Relaxed structures: Zn6S2SeTe3

The amount of Ga in Zn6S2SeTe3 was varied, by putting it in place of one Zn atom (site 4 of 6) in cells of 36 and 12 atoms. In each cell the atoms and the lattice relaxed.

Ga substituting for Zn (site 4 of 6) in Zn6S2SeTe3 (P3m1), 5.56% Ga, spin-polarized, relaxed in r2SCAN (VASP):
{"group": "P31m", "cell": {"a": 7.148, "c": 20.163}, "sites": [["Ga", "1a", 0, 0, 0.4846], ["S", "3c", 0, 0.644, 0.4566], ["S", "3c", 0, 0.6665, 0.7877], ["Se", "1a", 0, 0, 0.3052], ["Se", "2b", "1/3", "2/3", 0.3007], ["Te", "1a", 0, 0, 0.6216], ["Te", "1a", 0, 0, 0.95], ["Te", "2b", "1/3", "2/3", 0.6213], ["Te", "2b", "1/3", "2/3", 0.9509], ["Te", "3c", 0, 0.6689, 0.1306], ["Zn", "1a", 0, 0, 0.1831], ["Zn", "1a", 0, 0, 0.8189], ["Zn", "2b", "1/3", "2/3", 0.1791], ["Zn", "2b", "1/3", "2/3", 0.4897], ["Zn", "2b", "1/3", "2/3", 0.8195], ["Zn", "3c", 0, 0.6612, 0.3408], ["Zn", "3c", 0, 0.6646, 0.6722], ["Zn", "3c", 0, 0.668, 0.0003]]}

Ga substituting for Zn (site 4 of 6) in Zn6S2SeTe3 (P3m1), 5.56% Ga, spin-polarized, relaxed in PBEsol (GPAW):
{"group": "P31m", "cell": {"a": 7.088, "c": 20.0}, "sites": [["Ga", "1a", 0, 0, 0.4841], ["S", "3c", 0, 0.6452, 0.4567], ["S", "3c", 0, 0.6663, 0.7879], ["Se", "1a", 0, 0, 0.3055], ["Se", "2b", "1/3", "2/3", 0.3009], ["Te", "1a", 0, 0, 0.6217], ["Te", "1a", 0, 0, 0.9498], ["Te", "2b", "1/3", "2/3", 0.6211], ["Te", "2b", "1/3", "2/3", 0.9509], ["Te", "3c", 0, 0.6689, 0.1305], ["Zn", "1a", 0, 0, 0.1831], ["Zn", "1a", 0, 0, 0.8184], ["Zn", "2b", "1/3", "2/3", 0.1792], ["Zn", "2b", "1/3", "2/3", 0.4898], ["Zn", "2b", "1/3", "2/3", 0.8194], ["Zn", "3c", 0, 0.6619, 0.3405], ["Zn", "3c", 0, 0.6649, 0.6721], ["Zn", "3c", 0, 0.6678, 0.0004]]}

Ga substituting for Zn (site 4 of 6) in Zn6S2SeTe3 (P3m1), 16.7% Ga, relaxed in r2SCAN (VASP):
12
Lattice="4.1793 0 0 -2.0896 -3.6194 0 0 0 -19.9587" pbc="T T T"
Te 0 -2.413 -17.322
Zn 0 0 -16.352
Se 0 0 -13.889
Zn 0 -2.413 -13.16
S 0 -2.413 -10.806
Ga 0 0 -10.309
Te 0 0 -7.557
Zn 0 -2.413 -6.56
S 0 -2.413 -4.231
Zn 0 0 -3.627
Te 0 0 -0.968
Zn 0 -2.413 -0.003

Ga substituting for Zn (site 4 of 6) in Zn6S2SeTe3 (P3m1), 16.7% Ga, relaxed in PBEsol (GPAW):
12
Lattice="4.1507 0 0 -2.0754 -3.5946 0 0 0 -19.7649" pbc="T T T"
Te 0 -2.396 -17.153
Zn 0 0 -16.194
Se 0 0 -13.745
Zn 0 -2.396 -13.043
S 0 -2.396 -10.698
Ga 0 0 -10.214
Te 0 0 -7.482
Zn 0 -2.396 -6.499
S 0 -2.396 -4.183
Zn 0 0 -3.594
Te 0 0 -0.958
Zn 0 -2.396 -0.003
